Relaxed structures: Mn2PtGe

A uniaxial stress strained Mn2PtGe along [100]. Positive strain is tensile. The atoms and the rest of the lattice relaxed, so that the only stress is the imposed one.

Mn2PtGe (P4/mmm), spin-polarized, relaxed in HSE12:
{"group": "P4/mmm", "cell": {"a": 4.036, "c": 3.863}, "sites": [["Ge", "1c", 0.5, 0.5, 0], ["Mn", "2e", 0, 0.5, 0.5], ["Pt", "1a", 0, 0, 0]]}

Mn2PtGe (P4/mmm), spin-polarized, relaxed in HSE06:
{"group": "P4/mmm", "cell": {"a": 4.035, "c": 3.846}, "sites": [["Ge", "1c", 0.5, 0.5, 0], ["Mn", "2e", 0, 0.5, 0.5], ["Pt", "1a", 0, 0, 0]]}

Mn2PtGe (P4/mmm), -1.2% uniaxial strain along [100], spin-polarized, relaxed in r2SCAN:
{"group": "Pmmm", "cell": {"a": 3.88, "b": 3.881, "c": 3.945}, "sites": [["Ge", "1d", 0.5, 0, 0.5], ["Mn", "1f", 0.5, 0.5, 0], ["Mn", "1g", 0, 0.5, 0.5], ["Pt", "1a", 0, 0, 0]]}

Mn2PtGe (P4/mmm), -1.2% uniaxial strain along [100], spin-polarized, relaxed in PBEsol:
{"group": "Pmmm", "cell": {"a": 3.684, "b": 3.75, "c": 3.795}, "sites": [["Ge", "1f", 0.5, 0.5, 0], ["Mn", "1d", 0.5, 0, 0.5], ["Mn", "1g", 0, 0.5, 0.5], ["Pt", "1a", 0, 0, 0]]}

Mn2PtGe (P4/mmm), -1.2% uniaxial strain along [100], spin-polarized, relaxed in HSE12:
{"group": "Pmmm", "cell": {"a": 3.878, "b": 3.988, "c": 4.055}, "sites": [["Ge", "1g", 0, 0.5, 0.5], ["Mn", "1d", 0.5, 0, 0.5], ["Mn", "1f", 0.5, 0.5, 0], ["Pt", "1a", 0, 0, 0]]}

Mn2PtGe (P4/mmm), -1.2% uniaxial strain along [100], spin-polarized, relaxed in HSE06:
{"group": "Pmmm", "cell": {"a": 3.858, "b": 3.987, "c": 4.055}, "sites": [["Ge", "1g", 0, 0.5, 0.5], ["Mn", "1d", 0.5, 0, 0.5], ["Mn", "1f", 0.5, 0.5, 0], ["Pt", "1a", 0, 0, 0]]}

Mn2PtGe (P4/mmm), -2.4% uniaxial strain along [100], spin-polarized, relaxed in r2SCAN:
{"group": "Pmmm", "cell": {"a": 3.833, "b": 3.896, "c": 3.966}, "sites": [["Ge", "1d", 0.5, 0, 0.5], ["Mn", "1f", 0.5, 0.5, 0], ["Mn", "1g", 0, 0.5, 0.5], ["Pt", "1a", 0, 0, 0]]}

Mn2PtGe (P4/mmm), -2.4% uniaxial strain along [100], spin-polarized, relaxed in PBEsol:
{"group": "Pmmm", "cell": {"a": 3.639, "b": 3.772, "c": 3.808}, "sites": [["Ge", "1f", 0.5, 0.5, 0], ["Mn", "1d", 0.5, 0, 0.5], ["Mn", "1g", 0, 0.5, 0.5], ["Pt", "1a", 0, 0, 0]]}

Mn2PtGe (P4/mmm), -2.4% uniaxial strain along [100], spin-polarized, relaxed in HSE12:
{"group": "Pmmm", "cell": {"a": 3.903, "b": 3.94, "c": 4.068}, "sites": [["Ge", "1g", 0, 0.5, 0.5], ["Mn", "1d", 0.5, 0, 0.5], ["Mn", "1f", 0.5, 0.5, 0], ["Pt", "1a", 0, 0, 0]]}

Mn2PtGe (P4/mmm), -2.4% uniaxial strain along [100], spin-polarized, relaxed in HSE06:
{"group": "Pmmm", "cell": {"a": 3.872, "b": 3.938, "c": 4.076}, "sites": [["Ge", "1g", 0, 0.5, 0.5], ["Mn", "1d", 0.5, 0, 0.5], ["Mn", "1f", 0.5, 0.5, 0], ["Pt", "1a", 0, 0, 0]]}

Mn2PtGe (P4/mmm), -3.6% uniaxial strain along [100], spin-polarized, relaxed in r2SCAN:
{"group": "Pmmm", "cell": {"a": 3.786, "b": 3.91, "c": 3.988}, "sites": [["Ge", "1d", 0.5, 0, 0.5], ["Mn", "1f", 0.5, 0.5, 0], ["Mn", "1g", 0, 0.5, 0.5], ["Pt", "1a", 0, 0, 0]]}

Mn2PtGe (P4/mmm), -3.6% uniaxial strain along [100], spin-polarized, relaxed in PBEsol:
{"group": "Pmmm", "cell": {"a": 3.594, "b": 3.796, "c": 3.822}, "sites": [["Ge", "1f", 0.5, 0.5, 0], ["Mn", "1d", 0.5, 0, 0.5], ["Mn", "1g", 0, 0.5, 0.5], ["Pt", "1a", 0, 0, 0]]}

Mn2PtGe (P4/mmm), -3.6% uniaxial strain along [100], spin-polarized, relaxed in HSE12:
{"group": "Pmmm", "cell": {"a": 3.891, "b": 3.917, "c": 4.09}, "sites": [["Ge", "1d", 0.5, 0, 0.5], ["Mn", "1f", 0.5, 0.5, 0], ["Mn", "1g", 0, 0.5, 0.5], ["Pt", "1a", 0, 0, 0]]}

Mn2PtGe (P4/mmm), -3.6% uniaxial strain along [100], spin-polarized, relaxed in HSE06:
{"group": "Pmmm", "cell": {"a": 3.89, "b": 3.891, "c": 4.095}, "sites": [["Ge", "1d", 0.5, 0, 0.5], ["Mn", "1f", 0.5, 0.5, 0], ["Mn", "1g", 0, 0.5, 0.5], ["Pt", "1a", 0, 0, 0]]}

Mn2PtGe (P4/mmm), -3.6% uniaxial strain along [100], other dimensions held, spin-polarized, relaxed in r2SCAN:
{"group": "Pmmm", "cell": {"a": 3.786, "b": 3.863, "c": 3.928}, "sites": [["Ge", "1d", 0.5, 0, 0.5], ["Mn", "1f", 0.5, 0.5, 0], ["Mn", "1g", 0, 0.5, 0.5], ["Pt", "1a", 0, 0, 0]]}

Mn2PtGe (P4/mmm), -3.6% uniaxial strain along [100], other dimensions held, spin-polarized, relaxed in PBEsol:
{"group": "Pmmm", "cell": {"a": 3.594, "b": 3.728, "c": 3.784}, "sites": [["Ge", "1f", 0.5, 0.5, 0], ["Mn", "1d", 0.5, 0, 0.5], ["Mn", "1g", 0, 0.5, 0.5], ["Pt", "1a", 0, 0, 0]]}

Mn2PtGe (P4/mmm), -3.6% uniaxial strain along [100], other dimensions held, spin-polarized, relaxed in HSE12:
{"group": "Pmmm", "cell": {"a": 3.862, "b": 3.891, "c": 4.037}, "sites": [["Ge", "1g", 0, 0.5, 0.5], ["Mn", "1d", 0.5, 0, 0.5], ["Mn", "1f", 0.5, 0.5, 0], ["Pt", "1a", 0, 0, 0]]}

Mn2PtGe (P4/mmm), -3.6% uniaxial strain along [100], other dimensions held, spin-polarized, relaxed in HSE06:
{"group": "Pmmm", "cell": {"a": 3.846, "b": 3.89, "c": 4.035}, "sites": [["Ge", "1g", 0, 0.5, 0.5], ["Mn", "1d", 0.5, 0, 0.5], ["Mn", "1f", 0.5, 0.5, 0], ["Pt", "1a", 0, 0, 0]]}
